Computed properties of InGa2N2As (P3m1)

This crystal was built from InGa2P2As (P3m1; itself made from GaP by substitution) by replacing P by N.

Quantum ESPRESSO relaxed the cell in PBEsol, with GBRV 1.5 ultrasoft PBEsol pseudopotentials, cutoffs of 50 Ry for the orbitals and 400 Ry for the density, and Gaussian smearing of 0.1 eV. A copy was also relaxed with the machine-learned potential MACE-MPA-0 and PW91 (VASP).

Computing times, on virtual CPUs of a shared server
Method | k-points | One run
PBEsol (Quantum ESPRESSO) | 12×12×4 | 86 s on 8 CPUs
PW91 (VASP) | 12×12×4 | not given
r2SCAN+D3(BJ) (GPAW) | 12×12×4 | not given
MACE-MPA-0 | n/a | under 1 s on 1 CPU
One run is the wall time to compute the 6-atom cell from scratch, at fixed geometry with those k-points, plus any analysis of its bands, orbitals and charges, which differs between methods.

The density of states is a broadened average over interpolated bands, and can be 20% or more from the value at the Fermi level itself.

The crystal is trigonal (P3m1). Its primitive cell in POSCAR format:
InGa2N2As
1.0
3.5436 0 0
-1.7718 3.0689 0
0 0 8.9393
N Ga As In
2 2 1 1
Direct
0.6667 0.3333 0.5872
0.3333 0.6667 0.9108
0 0 0.9682
0.6667 0.3333 0.3722
0 0 0.2444
0.3333 0.6667 0.6672

Property | Method and value
Formation energy (eV/atom) | PBEsol gives −0.085, MACE-MPA-0 gives −0.085, PW91 gives −0.027
Volume per atom (Å³) | PBEsol gives 16.20, MACE-MPA-0 gives 16.69, PW91 gives 16.91
Bulk modulus (GPa) | MACE-MPA-0 gives 88
Density of states at E_F (states/eV per atom) | PBEsol gives 0.12, PW91 gives 0.12

It has no band gap in PBEsol.

At 0 K, MACE-MPA-0 finds no imaginary vibration in a supercell of 24 atoms.